Relaxed structures from a DFT study of Si on Ti's site in TiO2 (P42/mnm)

They can include metastable forms and reference structures, such as a clean host or a free molecule. Learned potentials proposed many of the starting structures, and made any amorphous part.

A periodic cell (O52SiTi25, charge +1, net moment 1 μB), relaxed in HSE06:
78
Lattice="9.1927 0 -2.9531 0 4.5963 -8.8593 4.5963 9.1927 0" pbc="T T T"
O 8.355 5.456 -10.484
Ti 7.002 6.806 -10.356
O 10.091 8.301 -10.356
O 10.119 12.893 -10.361
O 8.317 10.088 -10.339
Ti 11.46 11.439 -10.202
Si 0.098 4.691 -8.861
Ti 4.544 4.654 -8.86
O 1.345 5.942 -8.862
O 6.027 5.98 -8.864
O 10.59 5.996 -8.88
O 3.171 7.768 -8.864
O 7.796 7.769 -8.87
Ti 4.541 9.121 -8.907
O 6.013 10.601 -8.858
O 7.801 12.378 -8.861
O 12.387 12.381 -8.851
Ti 9.175 4.596 -8.789
Ti 9.066 9.189 -8.835
O 10.603 10.6 -8.835
O 5.457 12.953 -7.538
O 5.497 3.693 -7.362
O 3.711 5.491 -7.399
O 8.302 5.474 -7.405
Ti 2.231 6.906 -7.404
Ti 6.805 6.894 -7.373
O 5.488 8.296 -7.376
O 10.085 8.294 -7.386
O 3.7 10.113 -7.389
O 8.313 10.068 -7.371
O 12.909 10.07 -7.354
Ti 6.792 11.594 -7.429
Ti 11.403 11.547 -7.307
O 3.168 3.207 -5.918
O 7.811 3.171 -5.881
Ti 9.183 4.518 -5.892
Ti 4.578 4.621 -5.873
O 6.002 6.004 -5.906
O 10.601 5.992 -5.918
O 3.181 7.791 -5.933
O 7.796 7.781 -5.899
Ti 9.207 9.162 -5.94
Ti 4.625 9.278 -5.922
O 5.981 10.627 -5.926
O 10.633 10.577 -5.876
O 0.878 3.711 -4.454
Ti 11.451 6.794 -4.542
Ti 2.339 6.935 -4.512
Ti 7 2.186 -4.361
Ti 2.419 2.264 -4.45
O 5.48 3.719 -4.426
O 10.095 3.702 -4.436
O 3.703 5.497 -4.434
O 8.303 5.499 -4.433
Ti 6.978 6.879 -4.419
O 5.483 8.312 -4.412
O 10.114 8.289 -4.404
O 8.307 10.087 -4.442
O 8.356 0.855 -4.274
O 3.179 3.18 -2.954
Ti 4.691 4.567 -2.975
O 3.192 7.778 -2.96
Ti 4.591 9.16 -3.021
O 1.397 1.39 -2.947
O 6.005 1.408 -2.945
O 7.781 3.189 -2.945
Ti 9.239 4.663 -2.899
O 5.988 6.028 -2.934
O 10.624 6.028 -2.949
O 7.775 7.804 -2.947
O 12.529 7.922 -2.95
Ti 9.233 9.125 -2.944
O 3.71 0.883 -1.466
Ti 2.251 2.273 -1.539
O 5.47 3.708 -1.473
O 3.697 5.515 -1.44
Ti 6.784 6.967 -1.444
O 5.46 8.352 -1.326

A periodic cell (O52SiTi25), relaxed in HSE06:
78
Lattice="9.1927 0 -2.9531 0 4.5963 -8.8593 4.5963 9.1927 0" pbc="T T T"
O 8.345 5.448 -10.473
Ti 6.986 6.814 -10.35
O 10.088 8.306 -10.346
O 8.314 10.097 -10.338
Ti 11.542 11.54 -10.343
O 10.093 12.902 -10.342
Ti 4.571 4.606 -8.857
O 1.333 5.932 -8.86
O 6.029 5.982 -8.87
O 10.588 5.995 -8.863
O 3.16 7.753 -8.864
O 7.802 7.772 -8.872
Ti 4.583 9.157 -8.903
O 6.001 10.589 -8.859
O 10.614 10.615 -8.856
O 7.788 12.379 -8.86
O 12.404 12.395 -8.858
Si 4.597 13.786 -8.859
Ti 9.192 4.591 -8.819
Ti 9.174 9.249 -8.849
O 5.448 12.941 -7.519
O 5.496 3.697 -7.374
O 3.704 5.489 -7.392
O 8.309 5.485 -7.406
Ti 2.263 6.868 -7.393
Ti 6.879 6.911 -7.398
O 5.486 8.287 -7.379
O 10.091 8.303 -7.382
O 3.703 10.083 -7.377
O 8.308 10.086 -7.381
O 12.9 10.074 -7.357
Ti 11.444 11.5 -7.363
Ti 6.8 11.554 -7.398
O 3.166 3.206 -5.919
O 7.817 3.173 -5.889
Ti 4.613 4.61 -5.881
Ti 9.217 4.591 -5.879
O 6.004 6.001 -5.904
O 10.611 6.011 -5.896
O 3.183 7.78 -5.914
O 7.789 7.787 -5.907
Ti 4.569 9.2 -5.933
Ti 9.185 9.174 -5.929
O 5.976 10.616 -5.921
O 10.628 10.583 -5.892
Ti 2.353 2.286 -4.451
O 0.894 3.715 -4.454
Ti 6.997 2.228 -4.412
O 5.484 3.704 -4.431
O 10.09 3.707 -4.433
O 3.701 5.488 -4.43
O 8.307 5.502 -4.432
Ti 2.304 6.893 -4.432
Ti 6.915 6.878 -4.415
Ti 11.529 6.913 -4.424
O 5.485 8.303 -4.405
O 10.088 8.301 -4.421
O 8.296 10.093 -4.436
O 8.344 0.849 -4.291
O 1.39 1.393 -2.952
O 6.004 1.41 -2.952
O 3.179 3.174 -2.955
O 7.794 3.201 -2.952
Ti 4.621 4.539 -2.961
Ti 4.609 9.19 -2.991
Ti 9.221 9.184 -2.953
Ti 9.211 4.627 -2.906
O 5.99 6.016 -2.94
O 10.633 6.036 -2.947
O 3.206 7.793 -2.948
O 7.765 7.808 -2.942
O 12.462 7.858 -2.949
O 3.7 0.888 -1.47
Ti 2.25 2.251 -1.474
O 5.477 3.694 -1.473
O 3.705 5.483 -1.465
Ti 6.813 6.969 -1.465
O 5.448 8.341 -1.339

A periodic cell (O52SiTi25, charge +1, net moment 1 μB), relaxed in HSE06:
78
Lattice="9.1927 0 -2.9531 0 4.5963 -8.8593 4.5963 9.1927 0" pbc="T T T"
O 8.335 5.438 -10.483
Ti 7.004 6.827 -10.363
O 10.094 8.278 -10.367
O 8.319 10.085 -10.337
Ti 11.514 11.51 -10.28
O 10.085 12.905 -10.342
Ti 4.579 4.665 -8.868
O 1.258 5.86 -8.862
O 6.023 5.985 -8.868
O 10.6 6.008 -8.852
O 3.162 7.755 -8.865
O 7.806 7.761 -8.875
Ti 4.586 9.147 -8.902
O 6.006 10.589 -8.863
O 10.616 10.607 -8.858
O 7.791 12.379 -8.865
O 12.393 12.393 -8.858
Ti 9.222 4.626 -8.809
Ti 9.126 9.219 -8.842
Ti 6.815 11.593 -7.452
O 5.439 12.934 -7.531
O 5.492 3.701 -7.372
O 3.678 5.499 -7.41
O 8.312 5.477 -7.399
Ti 6.841 6.911 -7.39
O 5.491 8.291 -7.379
O 10.091 8.298 -7.376
O 3.705 10.084 -7.373
O 8.313 10.076 -7.388
O 12.91 10.076 -7.354
Ti 11.42 11.53 -7.367
Ti 11.46 6.851 -7.295
Ti 2.359 6.982 -7.278
O 3.161 3.207 -5.936
O 7.815 3.168 -5.887
Ti 9.164 4.539 -5.89
Ti 4.591 4.597 -5.873
O 6 6.007 -5.909
O 10.614 6.001 -5.88
O 3.195 7.794 -5.9
O 7.789 7.784 -5.905
Ti 9.22 9.187 -5.936
Ti 4.597 9.261 -5.917
O 5.982 10.612 -5.929
O 10.626 10.584 -5.892
Ti 2.346 2.239 -4.5
O 0.889 3.715 -4.462
Ti 6.956 6.9 -4.455
Ti 6.992 2.2 -4.391
O 5.482 3.713 -4.441
O 10.091 3.683 -4.421
O 3.706 5.492 -4.426
O 8.307 5.494 -4.437
Ti 11.553 6.889 -4.395
O 5.49 8.308 -4.401
O 10.083 8.301 -4.412
O 8.296 10.094 -4.442
O 8.335 0.839 -4.28
O 1.404 1.409 -2.966
O 5.993 1.413 -2.951
O 3.188 3.188 -2.972
O 7.785 3.194 -2.955
Ti 4.712 4.615 -2.969
O 12.454 7.847 -2.951
Si 13.69 9.091 -2.953
Ti 4.631 9.2 -3.001
Ti 9.23 9.153 -2.958
Ti 9.235 4.638 -2.91
O 5.997 6.015 -2.939
O 10.627 6.026 -2.945
O 3.2 7.789 -2.935
O 7.763 7.805 -2.942
Ti 2.352 2.371 -1.595
O 3.676 0.897 -1.452
O 5.482 3.7 -1.473
O 3.709 5.487 -1.463
Ti 6.821 6.982 -1.464
O 5.443 8.334 -1.333

A periodic cell (O52SiTi25, charge +2), relaxed in DD-RSH-CAM:
78
Lattice="9.1927 0 -2.9531 0 4.5963 -8.8593 4.5963 9.1927 0" pbc="T T T"
O 8.329 5.482 -10.478
O 10.11 8.237 -10.358
Ti 6.947 6.906 -10.344
O 8.352 10.055 -10.329
Ti 11.499 11.464 -10.254
O 10.083 12.899 -10.335
Ti 4.601 4.67 -8.87
O 6.018 5.997 -8.86
O 10.629 6.016 -8.858
O 3.089 7.677 -8.87
O 7.812 7.751 -8.866
Ti 4.576 9.216 -8.908
O 5.99 10.626 -8.893
O 10.621 10.596 -8.855
O 12.366 12.398 -8.855
Ti 9.25 4.618 -8.83
Ti 9.216 9.108 -8.774
O 7.808 12.37 -8.846
Ti 6.767 11.639 -7.462
O 5.364 12.92 -7.482
O 5.487 3.726 -7.369
O 3.694 5.503 -7.39
O 8.303 5.486 -7.387
Ti 6.865 6.872 -7.36
O 5.478 8.292 -7.386
O 10.103 8.284 -7.358
O 8.323 10.038 -7.405
O 3.706 10.065 -7.385
O 12.89 10.106 -7.372
Ti 11.419 11.576 -7.364
Ti 11.482 6.834 -7.252
Ti 2.456 7.017 -7.192
O 3.151 3.221 -5.956
Ti 4.707 9.24 -5.951
O 7.791 3.175 -5.889
Ti 4.57 4.581 -5.878
Ti 9.088 4.582 -5.878
O 5.997 6.019 -5.893
O 10.61 6.004 -5.867
O 7.765 7.787 -5.89
Ti 9.144 9.261 -5.909
O 5.996 10.619 -5.946
O 10.583 10.618 -5.903
O 3.233 7.815 -5.844
Ti 2.309 2.296 -4.475
O 0.887 3.732 -4.475
Ti 6.891 2.221 -4.389
O 5.464 3.726 -4.424
O 10.074 3.653 -4.422
O 3.705 5.489 -4.407
O 8.314 5.474 -4.424
Ti 11.46 6.919 -4.376
Ti 6.892 6.957 -4.428
O 5.479 8.34 -4.393
O 10.089 8.304 -4.417
O 8.29 10.092 -4.439
O 12.775 10 -4.316
O 1.378 1.435 -3.025
O 3.178 3.165 -2.972
O 7.779 3.199 -2.953
Ti 9.281 4.517 -2.972
Ti 4.697 4.654 -2.951
O 12.438 7.841 -2.959
Ti 4.489 9.302 -3.032
O 5.969 1.431 -2.932
O 10.631 6.007 -2.941
O 5.992 6.054 -2.897
O 3.237 7.775 -2.914
O 7.784 7.783 -2.934
Si 13.521 9.146 -2.896
Ti 9.239 9.159 -2.942
Ti 2.363 2.305 -1.608
O 3.714 0.885 -1.483
O 5.482 3.708 -1.463
O 3.692 5.462 -1.455
Ti 7.119 6.754 -1.456
O 5.555 8.696 -1.201
O 1.246 0.747 -0.47

A periodic cell (O52SiTi25, charge +1, net moment 1 μB), relaxed in DD-RSH-CAM:
78
Lattice="9.1927 0 -2.9531 0 4.5963 -8.8593 4.5963 9.1927 0" pbc="T T T"
O 8.362 5.458 -10.48
O 10.113 12.893 -10.358
Ti 6.974 6.814 -10.348
O 10.087 8.305 -10.349
O 8.315 10.085 -10.335
Ti 11.436 11.426 -10.221
Ti 4.577 4.622 -8.855
Si 0.111 4.703 -8.859
O 1.351 5.95 -8.864
O 6.034 5.986 -8.87
O 10.597 6 -8.874
O 3.161 7.76 -8.867
O 7.793 7.765 -8.867
Ti 4.576 9.158 -8.894
O 6.008 10.601 -8.857
O 7.8 12.373 -8.861
O 12.386 12.376 -8.852
Ti 9.182 4.583 -8.833
Ti 9.108 9.176 -8.845
O 10.603 10.6 -8.835
O 0.863 3.768 -7.532
O 5.498 3.697 -7.366
O 3.718 5.486 -7.398
O 8.302 5.472 -7.41
Ti 2.266 6.893 -7.398
Ti 6.855 6.895 -7.373
O 5.481 8.299 -7.379
O 10.084 8.297 -7.384
O 3.7 10.102 -7.386
O 8.309 10.07 -7.378
O 12.906 10.072 -7.351
Ti 6.822 11.568 -7.414
Ti 11.457 11.528 -7.316
O 3.165 3.198 -5.916
O 7.808 3.173 -5.882
Ti 9.177 4.546 -5.899
Ti 4.597 4.607 -5.882
O 6.005 6.006 -5.904
O 10.6 5.997 -5.92
O 3.181 7.786 -5.929
O 7.79 7.78 -5.904
Ti 4.612 9.238 -5.915
Ti 9.19 9.175 -5.932
O 5.982 10.623 -5.927
O 10.638 10.586 -5.878
Ti 2.356 2.275 -4.453
O 0.878 3.71 -4.457
Ti 11.434 6.811 -4.533
Ti 2.33 6.923 -4.491
Ti 6.972 2.208 -4.373
O 5.48 3.716 -4.419
O 10.088 3.712 -4.439
O 3.706 5.493 -4.436
O 8.307 5.496 -4.433
Ti 6.93 6.877 -4.418
O 5.48 8.315 -4.409
O 10.105 8.292 -4.408
O 8.305 10.082 -4.439
O 8.363 0.858 -4.278
O 1.398 1.396 -2.952
O 3.175 3.179 -2.956
Ti 4.645 4.571 -2.966
O 3.188 7.777 -2.958
O 12.527 7.923 -2.95
Ti 4.595 9.177 -2.978
O 6.008 1.408 -2.945
O 7.782 3.195 -2.947
Ti 9.207 4.625 -2.915
O 5.99 6.032 -2.936
O 10.635 6.036 -2.948
O 7.767 7.799 -2.944
Ti 9.201 9.154 -2.95
O 3.716 0.879 -1.47
Ti 2.276 2.286 -1.518
O 5.468 3.711 -1.475
Ti 6.817 6.961 -1.454
O 3.695 5.51 -1.448
O 5.46 8.363 -1.331

A periodic cell (O52SiTi25), relaxed in DD-RSH-CAM:
78
Lattice="9.1927 0 -2.9531 0 4.5963 -8.8593 4.5963 9.1927 0" pbc="T T T"
O 8.348 5.444 -10.471
Ti 6.983 6.817 -10.352
O 10.087 8.306 -10.348
O 8.32 10.09 -10.336
Ti 11.54 11.537 -10.344
O 10.091 12.908 -10.343
Ti 4.575 4.603 -8.857
O 1.34 5.938 -8.861
O 6.033 5.985 -8.871
O 10.591 5.997 -8.864
O 3.158 7.751 -8.863
O 7.8 7.766 -8.873
Ti 4.583 9.161 -8.899
Ti 9.181 9.243 -8.851
O 6.004 10.596 -8.86
O 10.618 10.62 -8.854
O 7.784 12.378 -8.861
O 12.4 12.392 -8.859
Si 4.597 13.786 -8.858
Ti 9.193 4.59 -8.826
O 5.445 12.943 -7.519
O 5.494 3.7 -7.372
O 3.709 5.483 -7.392
O 8.311 5.481 -7.407
Ti 2.265 6.867 -7.393
Ti 6.881 6.91 -7.399
O 5.483 8.289 -7.382
O 10.089 8.304 -7.38
O 3.707 10.081 -7.376
O 8.313 10.079 -7.386
O 12.905 10.07 -7.358
Ti 11.449 11.501 -7.361
Ti 6.804 11.553 -7.4
O 3.163 3.202 -5.919
O 7.814 3.17 -5.886
Ti 4.613 4.61 -5.88
Ti 9.215 4.593 -5.881
O 6.008 6.006 -5.903
O 10.614 6.015 -5.896
O 3.18 7.776 -5.914
O 7.785 7.783 -5.907
Ti 4.572 9.198 -5.932
Ti 9.185 9.176 -5.929
O 5.98 10.618 -5.925
O 10.632 10.587 -5.891
Ti 2.348 2.285 -4.453
O 0.889 3.718 -4.453
Ti 6.993 2.229 -4.409
O 5.479 3.711 -4.427
O 10.086 3.709 -4.434
O 3.702 5.488 -4.431
O 8.31 5.5 -4.431
Ti 2.304 6.893 -4.433
Ti 6.913 6.879 -4.413
Ti 11.528 6.914 -4.421
O 5.482 8.308 -4.404
O 10.084 8.306 -4.422
O 8.298 10.09 -4.438
O 8.348 0.846 -4.291
O 1.394 1.396 -2.951
O 6.007 1.41 -2.951
O 3.175 3.169 -2.957
O 7.791 3.195 -2.952
Ti 4.615 4.545 -2.96
Ti 4.607 9.19 -2.983
Ti 9.217 9.186 -2.953
Ti 9.21 4.625 -2.91
O 5.992 6.021 -2.939
O 10.636 6.038 -2.948
O 3.202 7.791 -2.948
O 7.762 7.805 -2.941
O 12.455 7.852 -2.948
O 3.702 0.882 -1.469
Ti 2.252 2.254 -1.472
O 5.471 3.701 -1.474
O 3.706 5.483 -1.464
Ti 6.816 6.966 -1.465
O 5.445 8.345 -1.34

A periodic cell (O52SiTi25, charge +1, net moment 1 μB), relaxed in DD-RSH-CAM:
78
Lattice="9.1927 0 -2.9531 0 4.5963 -8.8593 4.5963 9.1927 0" pbc="T T T"
O 8.335 5.427 -10.48
Ti 6.981 6.831 -10.359
O 10.095 8.283 -10.365
O 8.322 10.083 -10.337
Ti 11.515 11.511 -10.297
O 10.082 12.909 -10.341
Ti 4.592 4.642 -8.864
O 1.264 5.864 -8.86
O 6.028 5.989 -8.869
O 10.604 6.009 -8.855
O 3.159 7.752 -8.862
O 7.806 7.755 -8.878
Ti 4.592 9.159 -8.891
O 6.01 10.592 -8.863
O 10.62 10.611 -8.856
O 7.784 12.383 -8.864
O 12.391 12.389 -8.856
Ti 9.21 4.612 -8.836
Ti 9.149 9.221 -8.847
O 5.432 12.931 -7.531
O 5.489 3.708 -7.373
O 3.687 5.498 -7.406
O 8.314 5.473 -7.402
Ti 6.862 6.909 -7.393
O 5.486 8.293 -7.379
O 10.086 8.3 -7.378
O 3.709 10.079 -7.373
O 8.314 10.074 -7.392
O 12.915 10.078 -7.352
Ti 11.443 11.517 -7.365
Ti 6.825 11.572 -7.439
Ti 11.466 6.859 -7.312
Ti 2.363 6.976 -7.277
O 3.158 3.205 -5.935
O 7.813 3.164 -5.884
Ti 4.604 4.599 -5.879
Ti 9.174 4.559 -5.897
O 6.006 6.011 -5.909
O 10.612 6.002 -5.884
O 3.194 7.792 -5.895
O 7.786 7.782 -5.907
Ti 4.605 9.246 -5.912
Ti 9.207 9.187 -5.929
O 5.985 10.615 -5.929
O 10.628 10.589 -5.893
Ti 2.331 2.256 -4.495
O 0.886 3.714 -4.463
Ti 6.975 2.215 -4.398
O 5.483 3.717 -4.436
O 10.091 3.688 -4.422
O 3.71 5.49 -4.426
O 8.312 5.491 -4.436
Ti 6.94 6.9 -4.446
Ti 11.54 6.896 -4.406
O 5.49 8.315 -4.4
O 10.078 8.305 -4.413
O 8.296 10.09 -4.442
O 12.931 10.023 -4.28
O 1.409 1.414 -2.96
O 5.994 1.415 -2.952
O 3.186 3.187 -2.974
O 7.791 3.187 -2.955
Ti 4.691 4.616 -2.963
O 12.446 7.842 -2.95
Si 13.691 9.092 -2.952
Ti 4.62 9.198 -2.975
Ti 9.218 9.169 -2.958
Ti 9.221 4.631 -2.92
O 6 6.023 -2.941
O 10.634 6.032 -2.946
O 3.197 7.789 -2.94
O 7.758 7.805 -2.939
Ti 2.357 2.37 -1.587
O 3.681 0.897 -1.454
O 5.479 3.702 -1.475
O 3.711 5.484 -1.463
Ti 6.83 6.966 -1.464
O 5.433 8.334 -1.334
